Mg2Ge2Se3Te3 (Cm)

The starting structure is that of Sb2Te3 (R-3m), with half of the Te replaced by Se and Sb replaced by equal parts of Mg and Ge in one ordered arrangement.

How was it computed?
The geometry is from r2SCAN+rVV10 (VASP, 500 eV cutoff) under symmetry constraints.

Computing times, on virtual CPUs of a shared Intel Xeon server
Method | k-points | One run
r2SCAN+rVV10 (VASP) | 7×4×7 | 4 min on 8 CPUs
One run is the wall time to compute the 10-atom cell from scratch, at fixed geometry with those k-points, plus any analysis of its bands, orbitals and charges, which differs between methods.

A machine-learned potential finds that this structure, once disturbed, distorts and gains at least 10 meV per atom. The density of states is a broadened average over interpolated bands, and can be 20% or more from the value at the Fermi level itself.

What does the calculation predict?
Formation energy (eV/atom): r2SCAN+rVV10 gives −0.427
Volume per atom (Å³): r2SCAN+rVV10 gives 26.79
Density of states at E_F (states/eV per atom): r2SCAN+rVV10 gives 0.11

It has no band gap in r2SCAN+rVV10, and the states at the Fermi level are mainly Te p and Se p.

Where are the atoms?
The crystal is monoclinic (Cm). Its primitive cell in JSON:
{"lattice_angstrom": [[0.9365, -3.9619, 0.0], [0.5341, 0.1263, -7.6763], [7.8775, 3.9537, -0.026]], "species": ["Mg", "Mg", "Ge", "Ge", "Se", "Se", "Se", "Te", "Te", "Te"], "fractional": [[0.5944, 0.1778, 0.1888], [0.1067, 0.6518, 0.2134], [0.9043, 0.2926, 0.8086], [0.3956, 0.8121, 0.7912], [0.1712, 0.3261, 0.3423], [0.0101, 0.0411, 0.0203], [0.822, 0.6778, 0.6439], [0.3109, 0.155, 0.6218], [0.6814, 0.8321, 0.3628], [0.5034, 0.5337, 0.0068]]}